Relaxed structures: La2C3

One point defect at a time was put into La2C3: C vacancy; La vacancy; La interstitial. The perfect cell has 40 atoms. Its lattice was held, and the atoms relaxed.

A neutral La vacancy in La2C3 (I-43d), 40-atom cell, relaxed in PBE:
{"group": "R3", "cell": {"a": 12.476, "c": 15.28}, "sites": [["C", "9b", 0.1028, 0.4045, 0.4455], ["C", "9b", 0.1116, 0.6807, 0.1853], ["C", "9b", 0.1161, 0.4285, 0.9392], ["C", "9b", 0.1239, 0.6813, 0.6753], ["C", "9b", 0.1806, 0.0457, 0.8225], ["C", "9b", 0.1873, 0.0825, 0.3103], ["C", "9b", 0.1906, 0.118, 0.0653], ["C", "9b", 0.2, 0.1123, 0.5543], ["La", "3a", 0, 0, 0.2], ["La", "3a", 0, 0, 0.4592], ["La", "3a", 0, 0, 0.9381], ["La", "9b", 0.0342, 0.5698, 0.5209], ["La", "9b", 0.0361, 0.468, 0.7629], ["La", "9b", 0.0406, 0.5687, 0.0148], ["La", "9b", 0.0472, 0.4669, 0.2721]]}
